Relaxed structures: MoSiC2

In MoSiC2, every Mo atom was replaced by Nb, Ta or W. Each began in the structure of MoSiC2, and the atoms and the lattice relaxed within its symmetry.

NbSiC2 (P-4m2), relaxed in r2SCAN:
{"group": "P-4m2", "cell": {"a": 3.209, "c": 4.808}, "sites": [["C", "2g", 0, 0.5, 0.2216], ["Nb", "1d", 0, 0, 0.5], ["Si", "1b", 0.5, 0.5, 0]]}

WSiC2 (P-4m2), relaxed in r2SCAN:
{"group": "P-4m2", "cell": {"a": 3.147, "c": 4.762}, "sites": [["C", "2g", 0, 0.5, 0.2284], ["Si", "1b", 0.5, 0.5, 0], ["W", "1d", 0, 0, 0.5]]}
